Relaxed structures: TiMo2CrB4

One point defect at a time was put into TiMo2CrB4: Mo vacancy; N interstitial. The perfect cell has 24 atoms. Its lattice was held, and the atoms relaxed.

A neutral Mo vacancy in TiMo2CrB4 (Amm2), 24-atom cell, relaxed in PBE:
23
Lattice="-6.0808 0 0 0 4.6778 4.1661 0 4.6778 -4.1661" pbc="T T T"
Cr -3.067 4.678 -3.053
Ti -0.002 4.678 -2.961
Mo -4.513 3.127 -1.245
Mo -1.529 3.116 -1.21
Mo -4.513 6.228 -1.245
Mo -1.529 6.24 -1.21
B -3.08 1.527 -0.497
B -0.007 1.562 -0.476
B -6.064 4.678 -0.475
B -3.025 4.678 -0.465
B -3.08 7.828 -0.497
B -0.007 7.794 -0.476
B -4.542 1.524 0.471
B -1.561 1.582 0.531
B -4.521 4.678 0.473
B -4.542 7.831 0.471
B -1.561 7.774 0.531
B -1.533 4.678 0.551
Cr -3.051 3.109 1.195
Cr -3.051 6.247 1.195
Ti -6.042 3.138 1.259
Ti -6.042 6.217 1.259
Mo -1.579 4.678 2.944

A neutral N interstitial in TiMo2CrB4 (Amm2), 24-atom cell, spin-polarized, relaxed in PBE:
25
Lattice="-6.0808 0 0 0 4.6778 4.1661 0 4.6778 -4.1661" pbc="T T T"
Ti -6.054 4.678 -2.953
Cr -3.084 4.678 -3.005
Mo -1.54 3.032 -1.305
Mo -4.518 3.055 -1.292
Mo -4.518 6.301 -1.292
Mo -1.54 6.323 -1.305
B -5.99 4.678 -0.656
B -3.081 4.678 -0.74
B -6.068 1.57 -0.469
B -6.068 7.786 -0.469
B -3.057 1.601 -0.403
B -3.057 7.755 -0.403
B -1.473 4.678 0.009
B -4.529 4.678 0.415
B -4.554 1.578 0.527
B -4.554 7.777 0.527
B -1.55 1.629 0.576
B -1.55 7.726 0.576
Cr -3.033 3.274 1.128
Cr -3.033 6.081 1.128
Ti -0.016 3.2 1.175
Ti -0.016 6.155 1.175
N -1.64 4.678 1.387
Mo -4.527 4.678 2.95
Mo -1.546 4.678 3.241
